Relaxed structures from a DFT study of H on O's site in La2O3 (P-3m1)

They can include metastable forms and reference structures, such as a clean host or a free molecule. Learned potentials proposed many of the starting structures, and made any amorphous part.

A periodic cell (HLa24O35, charge -1), relaxed in DD-RSH-CAM:
60
Lattice="7.8705 0 -6.1266 -3.9353 6.8161 -6.1266 3.9353 6.8161 6.1266" pbc="T T T"
O 1.937 5.651 -8.342
O 5.92 5.665 -8.319
O 3.829 9.025 -8.248
La 3.935 4.585 -7.68
La 5.912 8.037 -7.738
La 1.95 7.907 -7.631
O 5.804 3.478 -6.184
O 0.007 6.714 -6.156
O 5.901 10.216 -6.166
O 1.971 3.406 -6.125
H -3.931 6.814 -6.127
O 3.851 6.768 -6.13
O 1.971 10.223 -6.127
La 7.869 9.074 -4.661
La 3.98 2.287 -4.611
La -1.875 5.566 -4.594
La 1.982 5.66 -4.581
La 5.859 5.735 -4.635
La -0.079 9.129 -4.557
La 3.872 9.085 -4.633
La 5.84 12.485 -4.589
La 8 2.389 -4.498
O -2.001 7.789 -4.073
O 5.95 1.119 -4.01
O 7.753 4.638 -3.982
O 1.966 7.916 -3.96
O 5.876 7.987 -4
O 3.919 11.36 -3.967
O 7.861 11.398 -4.049
O 0.044 4.487 -3.883
O 3.946 4.544 -3.921
O 3.96 2.271 -2.161
O 5.913 5.714 -2.169
O 3.932 9.086 -2.207
O 7.835 9.144 -2.245
O 0.018 2.234 -2.077
O 2.003 5.644 -2.129
O 9.88 5.843 -2.056
O 0.126 8.993 -2.146
O 1.929 12.512 -2.119
La 7.957 4.502 -1.571
La -0.121 11.242 -1.631
La 2.039 1.146 -1.539
La 4.007 4.546 -1.495
La 0.011 4.557 -1.467
La 2.02 7.896 -1.493
La 5.896 7.97 -1.547
La 9.755 8.064 -1.535
La 3.899 11.344 -1.518
O 1.979 3.416 0.038
O 0.004 6.817 -0.001
O 4.029 6.864 0.002
O 7.871 6.916 0.028
O 2.073 10.154 0.055
La 5.929 5.724 1.503
La 1.967 5.595 1.61
La 3.945 9.047 1.552
O 4.05 4.607 2.119
O 1.959 7.967 2.19
O 5.942 7.98 2.215
